Relaxed structures: HfTi3N2

The amount of Sn in HfTi3N2 was varied, by putting it in place of one Ti atom (site 2 of 2) in cells of 24 and 12 atoms. In each cell the atoms and the lattice relaxed.

HfTi3N2 (Amm2), relaxed in rev-vdW-DF2 (CP2K):
{"group": "Amm2", "cell": {"a": 3.083, "b": 6.992, "c": 7.25}, "sites": [["Hf", "2a", 0, 0, 0.2933], ["N", "2a", 0, 0, 0.9923], ["N", "2b", 0.5, 0, 0.5105], ["Ti", "2a", 0, 0, 0.7054], ["Ti", "4e", 0.5, 0.2011, 0.9993]]}

Sn substituting for Ti (site 2 of 2) in HfTi3N2 (Amm2), 8.33% Sn, relaxed in r2SCAN (VASP):
{"group": "Imm2", "cell": {"a": 6.929, "b": 12.456, "c": 7.441}, "sites": [["Hf", "2a", 0, 0, 0.6949], ["Hf", "2b", 0, 0.5, 0.7043], ["Hf", "4d", 0, 0.2547, 0.7148], ["N", "2a", 0, 0, 0.9723], ["N", "2b", 0, 0.5, 0.0023], ["N", "4d", 0, 0.1372, 0.5108], ["N", "4d", 0, 0.2507, 0.0129], ["N", "4d", 0, 0.3759, 0.4892], ["Sn", "2a", 0, 0, 0.2763], ["Ti", "2b", 0, 0.5, 0.2921], ["Ti", "4d", 0, 0.2508, 0.2978], ["Ti", "8e", 0.2005, 0.1243, 0.9958], ["Ti", "8e", 0.2012, 0.3743, 0.0058]]}

Sn substituting for Ti (site 2 of 2) in HfTi3N2 (Amm2), 8.33% Sn, relaxed in PBEsol (VASP):
{"group": "Imm2", "cell": {"a": 6.873, "b": 12.361, "c": 7.397}, "sites": [["Hf", "2a", 0, 0, 0.6945], ["Hf", "2b", 0, 0.5, 0.7055], ["Hf", "4d", 0, 0.255, 0.7144], ["N", "2a", 0, 0, 0.9727], ["N", "2b", 0, 0.5, 0.0044], ["N", "4d", 0, 0.1367, 0.509], ["N", "4d", 0, 0.2504, 0.0131], ["N", "4d", 0, 0.3761, 0.4888], ["Sn", "2a", 0, 0, 0.277], ["Ti", "2b", 0, 0.5, 0.2924], ["Ti", "4d", 0, 0.2508, 0.298], ["Ti", "8e", 0.2004, 0.1244, 0.9958], ["Ti", "8e", 0.2011, 0.374, 0.0059]]}

Sn substituting for Ti (site 2 of 2) in HfTi3N2 (Amm2), 8.33% Sn, relaxed in rev-vdW-DF2 (CP2K):
{"group": "Imm2", "cell": {"a": 6.914, "b": 12.452, "c": 7.465}, "sites": [["Hf", "2a", 0, 0, 0.6936], ["Hf", "2b", 0, 0.5, 0.7056], ["Hf", "4d", 0, 0.2556, 0.7155], ["N", "2a", 0, 0, 0.9685], ["N", "2b", 0, 0.5, 0.0032], ["N", "4d", 0, 0.138, 0.513], ["N", "4d", 0, 0.2502, 0.0133], ["N", "4d", 0, 0.3762, 0.4893], ["Sn", "2a", 0, 0, 0.274], ["Ti", "2b", 0, 0.5, 0.2911], ["Ti", "4d", 0, 0.251, 0.2984], ["Ti", "8e", 0.2009, 0.3737, 0.0079], ["Ti", "8e", 0.201, 0.1245, 0.9933]]}

Sn substituting for Ti (site 2 of 2) in HfTi3N2 (Amm2), 16.7% Sn, relaxed in r2SCAN (VASP):
12
Lattice="3.0909 3.2728 3.6925 -3.0909 3.2728 3.6925 3.0909 -3.6161 3.9901" pbc="T T T"
Ti -1.551 1.866 3.465
Ti 1.522 1.866 3.465
N -0.014 3.258 3.793
N 1.637 -0.171 3.971
Hf -0.014 -0.036 5.386
Hf 3.077 0.062 5.502
Sn 3.077 2.958 5.813
Ti -0.014 2.98 6.014
N -0.014 -0.306 7.483
N 1.426 3.102 7.663
Ti 1.528 1.029 7.919
Ti 4.625 1.029 7.919

Sn substituting for Ti (site 2 of 2) in HfTi3N2 (Amm2), 16.7% Sn, relaxed in PBEsol (VASP):
12
Lattice="3.0707 3.2537 3.6875 -3.0707 3.2537 3.6875 3.0707 -3.5619 3.9553" pbc="T T T"
Ti -1.551 1.867 3.481
Ti 1.522 1.867 3.481
N -0.014 3.235 3.8
N 1.625 -0.153 3.93
Hf -0.014 -0.017 5.355
Hf 3.057 0.059 5.493
Sn 3.057 2.957 5.803
Ti -0.014 2.988 5.996
N -0.014 -0.272 7.447
N 1.417 3.1 7.617
Ti 1.518 1.051 7.861
Ti 4.595 1.051 7.861

Sn substituting for Ti (site 2 of 2) in HfTi3N2 (Amm2), 16.7% Sn, relaxed in rev-vdW-DF2 (CP2K):
12
Lattice="3.0935 3.2594 3.7151 -3.0935 3.2594 3.7151 3.0935 -3.6053 4.0181" pbc="T T T"
Ti -1.561 1.857 3.486
Ti 1.532 1.857 3.486
N -0.014 3.236 3.822
N 1.643 -0.168 4.008
Hf -0.014 -0.028 5.416
Hf 3.079 0.044 5.553
Sn 3.079 2.943 5.836
Ti -0.014 2.971 6.064
N -0.014 -0.307 7.512
N 1.422 3.091 7.723
Ti 1.533 1.022 7.963
Ti 4.625 1.022 7.963
